Relaxed structures: Sc

Hydrostatic pressure was applied to Sc. The atoms and the lattice relaxed at each pressure.

Sc (P63/mmc), at 2 GPa, relaxed in PBEsol (VASP):
{"group": "P6_3/mmc", "cell": {"a": 3.243, "c": 5.022}, "sites": [["Sc", "2c", "1/3", "2/3", 0.25]]}

Sc (P63/mmc), at 2 GPa, relaxed in LDA (GPAW):
{"group": "P6_3/mmc", "cell": {"a": 3.195, "c": 4.952}, "sites": [["Sc", "2c", "1/3", "2/3", 0.25]]}

Sc (P63/mmc), at 2 GPa, relaxed in PBE (CP2K):
{"group": "P6_3/mmc", "cell": {"a": 3.284, "c": 5.111}, "sites": [["Sc", "2c", "1/3", "2/3", 0.25]]}

Sc (P63/mmc), at 4 GPa, relaxed in PBEsol (VASP):
{"group": "P6_3/mmc", "cell": {"a": 3.212, "c": 4.968}, "sites": [["Sc", "2c", "1/3", "2/3", 0.25]]}

Sc (P63/mmc), at 4 GPa, relaxed in LDA (GPAW):
{"group": "P6_3/mmc", "cell": {"a": 3.165, "c": 4.902}, "sites": [["Sc", "2c", "1/3", "2/3", 0.25]]}

Sc (P63/mmc), at 4 GPa, relaxed in PBE (CP2K):
{"group": "P6_3/mmc", "cell": {"a": 3.252, "c": 5.053}, "sites": [["Sc", "2c", "1/3", "2/3", 0.25]]}

Sc (P63/mmc), at 6 GPa, relaxed in PBEsol (VASP):
{"group": "P6_3/mmc", "cell": {"a": 3.185, "c": 4.918}, "sites": [["Sc", "2c", "1/3", "2/3", 0.25]]}

Sc (P63/mmc), at 6 GPa, relaxed in LDA (GPAW):
{"group": "P6_3/mmc", "cell": {"a": 3.139, "c": 4.857}, "sites": [["Sc", "2c", "1/3", "2/3", 0.25]]}
